Crystal record: AgCuIn2S4 (I-42m)

The starting structure is a calculated one from the Alexandria database (agm004851503).

Our DFT code relaxed the cell in r2SCAN, with our DFT code's soft PAW datasets, plane waves to 500 eV, Gaussian smearing of 0.02 eV. A copy was also relaxed with the hybrid HSE06 (our DFT code), PBEsol (our DFT code) and the machine-learned potential PET-OMat-S.

Computing times, on virtual CPUs of a shared AMD EPYC server
Method | k-points | One run
r2SCAN (our DFT code) | 7×7×7 | 94 s on 1 CPU
r2SCAN (GPAW) | 7×7×7 | not given
PBEsol (our DFT code) | 7×7×7 | 55 s on 1 CPU
r2SCAN (our DFT code, second run) | 7×7×7 | 42 s on 1 CPU
HSE06 (our DFT code) | 7×7×7 | 60 s on 8 CPUs
PET-OMat-S | n/a | under 1 s on 1 CPU
One run is the wall time to compute the 8-atom cell from scratch, at fixed geometry with those k-points, plus any analysis of its bands, orbitals and charges, which differs between methods.

The formation energy's elemental references include the S8 molecule.

Tetragonal, I-42m (No. 121), with a = 5.682 Å, c = 11.292 Å
S 8i (0.268, 0.268, 0.1196)
Cu 2b (0, 0, 1/2)
Ag 2a (0, 0, 0)
In 4d (0, 1/2, 1/4)

In has 4 S at 2.49 Å; Cu has 4 S at 2.30 Å; Ag has 4 S at 2.55 Å.

At 0 K, PBEsol finds no imaginary vibration at the zone centre.

Property | r2SCAN | HSE06 | PBEsol | PET-OMat-S
Band gap (eV) | 0.31 | 1.14 | 0.00 | n/a
Formation energy (eV/atom) | −0.622 | −0.595 | −0.477 | −0.466
Volume per atom (Å³) | 22.78 | 23.03 | 22.21 | 23.35
Bulk modulus (GPa) | n/a | n/a | 70 | 59
Harmonic-mean electron mass (m_e) | 0.081 | n/a | n/a | n/a
Harmonic-mean hole mass (m_e) | 0.23 | n/a | n/a | n/a
Shear modulus (GPa) | n/a | n/a | 21 | 19
Debye temperature from elasticity (K) | n/a | n/a | 247 | 236
Highest TO phonon at Γ (cm⁻¹) | n/a | n/a | 322 | 305

In r2SCAN the gap is direct; the valence edge is mainly S p and Cu d; the conduction edge is mainly In s and S s.